Relaxed structures: GeSb2Te4

In GeSb2Te4, one Ge atom in 4 was replaced by Al, Ag or Au. All runs used one cell of 28 atoms, in which the atoms and the lattice relaxed.

Al substituting for Ge in GeSb2Te4 (R3m), 1 in 4, relaxed in rev-vdW-DF2 (VASP):
{"group": "R3m", "cell": {"a": 8.535, "c": 41.207}, "sites": [["Al", "3a", 0, 0, 0.4298], ["Ge", "9b", 0.1675, 0.3351, 0.7627], ["Sb", "3a", 0, 0, 0.0043], ["Sb", "3a", 0, 0, 0.5732], ["Sb", "9b", 0.0002, 0.5001, 0.0027], ["Sb", "9b", 0.0005, 0.5003, 0.5717], ["Te", "3a", 0, 0, 0.1312], ["Te", "3a", 0, 0, 0.2882], ["Te", "3a", 0, 0, 0.712], ["Te", "3a", 0, 0, 0.863], ["Te", "9b", 0.0052, 0.5026, 0.1297], ["Te", "9b", 0.1673, 0.3346, 0.197], ["Te", "9b", 0.1676, 0.3353, 0.6224], ["Te", "9b", 0.1711, 0.3421, 0.0467]]}

Ag substituting for Ge in GeSb2Te4 (R3m), 1 in 4, relaxed in rev-vdW-DF2 (VASP):
{"group": "R3m", "cell": {"a": 8.531, "c": 40.855}, "sites": [["Ag", "3a", 0, 0, 0.9306], ["Ge", "9b", 0.007, 0.5035, 0.9314], ["Sb", "3a", 0, 0, 0.0716], ["Sb", "3a", 0, 0, 0.5039], ["Sb", "9b", 0.002, 0.501, 0.5028], ["Sb", "9b", 0.0023, 0.5011, 0.0707], ["Te", "3a", 0, 0, 0.2124], ["Te", "3a", 0, 0, 0.361], ["Te", "3a", 0, 0, 0.6319], ["Te", "3a", 0, 0, 0.7877], ["Te", "9b", 0.1674, 0.3347, 0.6954], ["Te", "9b", 0.1678, 0.3356, 0.1217], ["Te", "9b", 0.1681, 0.3363, 0.9648], ["Te", "9b", 0.1704, 0.3408, 0.547]]}
